Relaxed structures: HfO2

One point defect at a time was put into HfO2: Hf vacancy; H interstitial. The perfect cell has 24 atoms. Its lattice was held, and the atoms relaxed.

A neutral H interstitial in HfO2 (P21/c), 24-atom cell, relaxed in PBE:
25
Lattice="4.2683 0 5.2723 -5.1613 5.2116 0.0052 -5.1613 -5.2116 0.0052" pbc="T T T"
O -2.193 1.29 0.038
O -7.45 1.289 0.09
O -0.498 -0.92 0.813
O -5.709 -0.732 0.937
Hf -3.757 0.256 1.031
Hf -9.093 0.177 1.071
H -6.095 0.04 1.422
Hf -1.686 -2.432 1.531
Hf -1.737 2.733 1.536
O -5.091 -3.472 1.755
O -5.116 1.665 1.814
O -3.263 -1.274 2.494
O -3.299 3.893 2.509
O -2.772 -4.01 2.708
O -2.727 1.244 2.718
O -0.938 3.41 3.425
O -0.957 -1.807 3.505
Hf -4.347 -2.852 3.697
Hf -4.379 2.334 3.73
Hf 3.029 -0.293 4.148
Hf -2.135 -0.233 4.094
O -5.515 0.767 4.42
O -0.347 0.812 4.427
O -3.641 -1.381 5.135
O 1.423 -1.399 5.151
